Relaxed structures: Be3CuO4

In Be3CuO4, every Cu atom was replaced by Mg, Co, Cd or Hg. Each began in the structure of Be3CuO4, and the atoms and the lattice relaxed within its symmetry.

Be3CdO4 (Amm2), held on the lattice of Be3CuO4, relaxed in PBE (VASP):
{"group": "Amm2", "cell": {"a": 2.755, "b": 6.718, "c": 7.334}, "sites": [["Be", "2b", 0.5, 0, 0.8151], ["Be", "4d", 0, 0.1744, 0.5059], ["Cd", "2b", 0.5, 0, 0.177], ["O", "2a", 0, 0, 0.3783], ["O", "2a", 0, 0, 0.6959], ["O", "4e", 0.5, 0.2026, 0.9609]]}
